Computed properties of BaSrHf2Pd4Bi4 (R3m)

BaSrHf2Pd4Bi4 was built from SrHfPt2Bi2 (R3m; itself made from DyPtBi by substitution) by replacing 50% of the Sr by Ba in an ordered pattern, then replacing Pt by Pd.

PBEsol: plane-wave DFT (VASP), gave the structure
PET-OMat-S: machine-learned potential, relaxed for itself

Computing times, on virtual CPUs of a shared server
Method | k-points | One run
PBEsol (VASP) | 5×5×5 | 3.4 min on 2 CPUs
PET-OMat-S | n/a | under 1 s on 1 CPU
One run is the wall time to compute the 12-atom cell from scratch, at fixed geometry with those k-points, plus any analysis of its bands, orbitals and charges, which differs between methods.

The density of states is a broadened average over interpolated bands, and can be 20% or more from the value at the Fermi level itself. In a related crystal, the density of states within 0.4 eV of E_F still moved on a denser k-mesh.

data_BaSrHf2Pd4Bi4
_symmetry_space_group_name_H-M 'R3m'
_symmetry_Int_Tables_number 160
_cell_length_a 4.628
_cell_length_b 4.628
_cell_length_c 49.916
_cell_angle_alpha 90
_cell_angle_beta 90
_cell_angle_gamma 120
loop_
_atom_site_label
_atom_site_fract_x
_atom_site_fract_y
_atom_site_fract_z
Ba1 0 0 0.373
Sr1 0 0 0.8736
Hf1 0 0 0.1273
Hf2 0 0 0.6215
Pd1 0 0 0.3044
Pd2 0 0 0.81
Pd3 0 0 0.0764
Pd4 0 0 0.5697
Bi1 0 0 0.9915
Bi2 0 0 0.4978
Bi3 0 0 0.2498
Bi4 0 0 0.7551

Property | Method and value
Formation energy (eV/atom) | PBEsol gives −0.640, PET-OMat-S gives −0.604
Volume per atom (Å³) | PBEsol gives 25.71, PET-OMat-S gives 27.19
Bulk modulus (GPa) | PET-OMat-S gives 57
Density of states within 0.4 eV of E_F (states/eV per atom) | PBEsol gives 0.25

It has no band gap in PBEsol.

At 0 K, PET-OMat-S finds no imaginary vibration in a supercell of 48 atoms.